Relaxed structures: Cu8O7

One point defect at a time was put into Cu8O7: O vacancy (site 2 of 5); O vacancy (site 5 of 5); Cu vacancy (3-fold site). The perfect cell has 30 atoms. Its lattice was held, and the atoms relaxed.

Cu8O7 (I-4m2), spin-polarized, relaxed in r2SCAN:
{"group": "I-4m2", "cell": {"a": 5.759, "c": 10.117}, "sites": [["Cu", "8i", 0, 0.2532, 0.6213], ["Cu", "8i", 0, 0.2534, 0.1334], ["O", "2a", 0, 0, 0], ["O", "2b", 0, 0, 0.5], ["O", "2d", 0, 0.5, 0.75], ["O", "4e", 0, 0, 0.2516], ["O", "4f", 0, 0.5, 0.0151]]}

Cu8O7 (started in I-4m2), spin-polarized, relaxed in PBEsol (doubtful):
{"group": "F222", "cell": {"a": 8.136, "b": 8.136, "c": 10.001}, "sites": [["Cu", "16k", 0.1269, 0.1267, 0.865], ["Cu", "16k", 0.1273, 0.1273, 0.3794], ["O", "4a", 0, 0, 0], ["O", "4b", 0, 0, 0.5], ["O", "4c", 0.25, 0.25, 0.25], ["O", "8g", 0, 0, 0.2545], ["O", "8h", 0.25, 0.25, 0.515]]}

A neutral O vacancy (site 5 of 5) in Cu8O7 (I-4m2), 30-atom cell, spin-polarized, relaxed in PBEsol (doubtful):
29
Lattice="2.8764 2.8764 5.0003 -2.8764 -2.8764 5.0003 5.7527 -5.7527 0" pbc="T T T"
Cu 0 -1.665 1.628
O 5.753 -5.637 2.433
O 2.876 -5.753 2.516
O 2.905 -2.909 2.537
Cu 1.341 -2.843 3.562
Cu 4.346 -5.678 3.745
Cu 1.526 -0.205 3.728
Cu 7.416 -3.067 4.027
Cu 4.09 -2.685 4.027
O 2.702 -1.412 4.77
O 3.05 1.412 4.77
O 0 -2.876 4.858
O 5.753 -2.876 4.91
O 0.059 0.019 4.97
O 5.694 -0.019 4.97
O 2.876 -5.753 5.054
Cu 2.861 -7.148 6.243
Cu 2.892 -4.357 6.243
Cu -0.01 -4.334 6.189
Cu 5.762 -4.302 6.232
Cu 5.743 -1.451 6.232
Cu 0.01 -1.419 6.189
Cu 2.876 -1.211 6.628
O 2.876 -2.993 7.434
O 0 -2.876 7.391
O 5.724 -5.72 7.537
Cu 1.536 -0.034 8.562
Cu 4.283 -2.951 8.746
Cu 1.35 -2.671 8.728

A neutral O vacancy (site 5 of 5) in Cu8O7 (I-4m2), 30-atom cell, spin-polarized, relaxed in r2SCAN (second run):
29
Lattice="2.8795 2.8795 5.0614 -2.8795 -2.8795 5.0614 5.7589 -5.7589 0" pbc="T T T"
Cu 5.751 -4.275 1.306
Cu -0.06 -1.683 1.635
O 2.879 -5.759 2.544
O 5.756 -5.693 2.454
O 2.868 -2.893 2.579
Cu 1.342 -2.821 3.616
Cu 4.333 -5.72 3.803
Cu 4.258 -0.079 3.792
Cu 1.5 0.079 3.792
Cu 7.333 -2.986 3.936
Cu 4.185 -2.772 3.936
O 3.067 -1.351 4.844
O 2.692 1.351 4.844
O 0 -2.879 4.884
O 5.759 -2.879 4.952
O 0.038 0.015 5.046
O 5.721 -0.015 5.046
O 2.879 -5.759 5.171
Cu -0.019 -4.324 6.272
Cu 5.744 -4.307 6.317
Cu 5.774 -1.452 6.317
Cu 0.019 -1.435 6.272
Cu 2.888 -4.363 6.367
Cu 2.94 -1.196 6.696
O 0 -2.879 7.512
O 2.883 -2.946 7.515
O 5.771 -5.746 7.64
Cu 1.537 -0.058 8.678
Cu 4.306 -2.918 8.865

A neutral Cu vacancy (3-fold site) in Cu8O7 (I-4m2), 30-atom cell, spin-polarized, relaxed in r2SCAN:
29
Lattice="2.8794 2.8794 5.0584 -2.8794 -2.8794 5.0584 5.7589 -5.7589 0" pbc="T T T"
Cu 2.834 -1.466 1.22
Cu 5.755 -4.28 1.345
O 2.894 -5.78 2.544
O 2.862 -2.906 2.518
O 2.866 -0.034 2.492
O 5.768 -5.54 2.62
Cu 1.425 -2.939 3.737
Cu 4.343 -2.886 3.706
Cu 1.465 -5.758 3.841
Cu 4.323 -5.703 3.84
Cu 1.459 0.011 3.824
Cu 4.284 -0.041 3.821
O -0.017 -2.929 4.893
O 5.768 -2.911 4.913
O 2.853 -8.33 4.977
O 2.902 -2.931 5.073
O 2.875 -0.076 5.108
O 0.013 -0.026 5.075
O 5.753 -0.044 5.056
O 2.886 -5.708 5.24
Cu 5.801 -4.333 6.306
Cu 0.002 -1.498 6.271
Cu 5.757 -1.49 6.293
Cu 2.89 -1.431 6.318
Cu 2.88 -4.309 6.442
O 2.884 -2.831 7.609
O 0.006 -0.059 7.569
Cu 4.324 -5.766 8.796
Cu 1.408 -0.051 8.824

A neutral Cu vacancy (3-fold site) in Cu8O7 (I-4m2), 30-atom cell, spin-polarized, relaxed in PBEsol (doubtful):
29
Lattice="2.8764 2.8764 5.0003 -2.8764 -2.8764 5.0003 5.7527 -5.7527 0" pbc="T T T"
Cu 2.847 -1.462 1.212
Cu 5.789 -4.274 1.331
O 2.851 -2.908 2.474
O 2.864 -0.027 2.474
O 5.778 -5.549 2.608
Cu 1.432 -2.97 3.713
Cu 4.335 -2.88 3.668
Cu 1.482 -5.761 3.818
Cu 4.304 -5.703 3.791
Cu 1.471 0.011 3.781
Cu 4.262 -0.04 3.802
O 2.848 -8.279 4.842
O -0.023 -2.942 4.856
O 5.766 -2.903 4.86
O 2.893 -2.922 5.021
O 5.735 -0.051 5.008
O 0.025 -0.03 4.992
O 2.855 -0.064 5.055
O 2.908 -5.683 5.187
Cu 5.782 -4.321 6.216
Cu 0 -1.503 6.176
Cu 5.753 -1.497 6.22
Cu 2.844 -1.415 6.293
Cu 2.889 -4.312 6.421
O 0.019 -0.07 7.435
O 5.767 -2.907 7.504
O 2.857 -2.811 7.57
Cu 4.282 -5.734 8.636
Cu 1.426 -0.07 8.694
